Relaxed structures: ZrAuGaSn

In ZrAuGaSn, a fraction x of the Au atoms was replaced by Cu. Every composition used one cell of 12 atoms with 3 of these sites, and the atoms and the lattice relaxed.

ZrAuGaSn (P-1), relaxed in PBEsol (our DFT code):
{"group": "P-1", "cell": {"a": 4.021, "b": 4.208, "c": 4.449, "alpha": 90.02, "beta": 90.09, "gamma": 90.02}, "sites": [["Au", "1g", 0, 0.5, 0.5], ["Ga", "1e", 0.5, 0.5, 0], ["Sn", "1f", 0.5, 0, 0.5], ["Zr", "1a", 0, 0, 0]]}

ZrAuGaSn (P-1), relaxed in HSE06 (our DFT code):
{"group": "P-1", "cell": {"a": 4.065, "b": 4.258, "c": 4.442, "alpha": 89.95, "beta": 89.98, "gamma": 89.93}, "sites": [["Au", "1g", 0, 0.5, 0.5], ["Ga", "1e", 0.5, 0.5, 0], ["Sn", "1f", 0.5, 0, 0.5], ["Zr", "1a", 0, 0, 0]]}

Zr3CuAu2Ga3Sn3 (P-1), relaxed in MS-PBEl (VASP):
{"group": "P-1", "cell": {"a": 5.814, "b": 6.0, "c": 7.287, "alpha": 85.92, "beta": 88.81, "gamma": 61.91}, "sites": [["Au", "2i", 0.1618, 0.1726, 0.3427], ["Cu", "1e", 0.5, 0.5, 0], ["Ga", "1d", 0.5, 0, 0], ["Ga", "2i", 0.1669, 0.6708, 0.3299], ["Sn", "1c", 0, 0.5, 0], ["Sn", "2i", 0.3417, 0.8257, 0.6735], ["Zr", "1a", 0, 0, 0], ["Zr", "2i", 0.3381, 0.3317, 0.6718]]}

Zr3CuAu2Ga3Sn3 (P-1), relaxed in HSE06 (our DFT code):
{"group": "P-1", "cell": {"a": 5.861, "b": 5.997, "c": 7.3, "alpha": 86.27, "beta": 88.24, "gamma": 61.85}, "sites": [["Au", "2i", 0.161, 0.174, 0.344], ["Cu", "1e", 0.5, 0.5, 0], ["Ga", "1d", 0.5, 0, 0], ["Ga", "2i", 0.1652, 0.6699, 0.3319], ["Sn", "1c", 0, 0.5, 0], ["Sn", "2i", 0.3419, 0.8258, 0.6731], ["Zr", "1a", 0, 0, 0], ["Zr", "2i", 0.3402, 0.3308, 0.6729]]}

Zr3Cu2AuGa3Sn3 (P-1), relaxed in r2SCAN (our DFT code):
{"group": "P-1", "cell": {"a": 5.795, "b": 5.971, "c": 7.243, "alpha": 86.24, "beta": 89.06, "gamma": 61.58}, "sites": [["Au", "1h", 0.5, 0.5, 0.5], ["Cu", "2i", 0.1706, 0.1635, 0.8254], ["Ga", "1f", 0.5, 0, 0.5], ["Ga", "2i", 0.1687, 0.6625, 0.8338], ["Sn", "1g", 0, 0.5, 0.5], ["Sn", "2i", 0.3213, 0.842, 0.1583], ["Zr", "1b", 0, 0, 0.5], ["Zr", "2i", 0.3293, 0.3337, 0.1626]]}

ZrCuGaSn (P-1), relaxed in PBEsol (our DFT code):
{"group": "P-1", "cell": {"a": 4.005, "b": 4.038, "c": 4.304, "alpha": 90.0, "beta": 90.04, "gamma": 90.04}, "sites": [["Cu", "1g", 0, 0.5, 0.5], ["Ga", "1e", 0.5, 0.5, 0], ["Sn", "1f", 0.5, 0, 0.5], ["Zr", "1a", 0, 0, 0]]}

ZrCuGaSn (P-1), relaxed in r2SCAN (our DFT code):
{"group": "P-1", "cell": {"a": 4.041, "b": 4.071, "c": 4.328, "alpha": 89.99, "beta": 89.91, "gamma": 89.94}, "sites": [["Cu", "1g", 0, 0.5, 0.5], ["Ga", "1e", 0.5, 0.5, 0], ["Sn", "1f", 0.5, 0, 0.5], ["Zr", "1a", 0, 0, 0]]}

ZrCuGaSn (P-1), relaxed in HSE06 (our DFT code):
{"group": "P-1", "cell": {"a": 4.044, "b": 4.108, "c": 4.311, "alpha": 90.02, "beta": 90.02, "gamma": 90.07}, "sites": [["Cu", "1g", 0, 0.5, 0.5], ["Ga", "1e", 0.5, 0.5, 0], ["Sn", "1f", 0.5, 0, 0.5], ["Zr", "1a", 0, 0, 0]]}
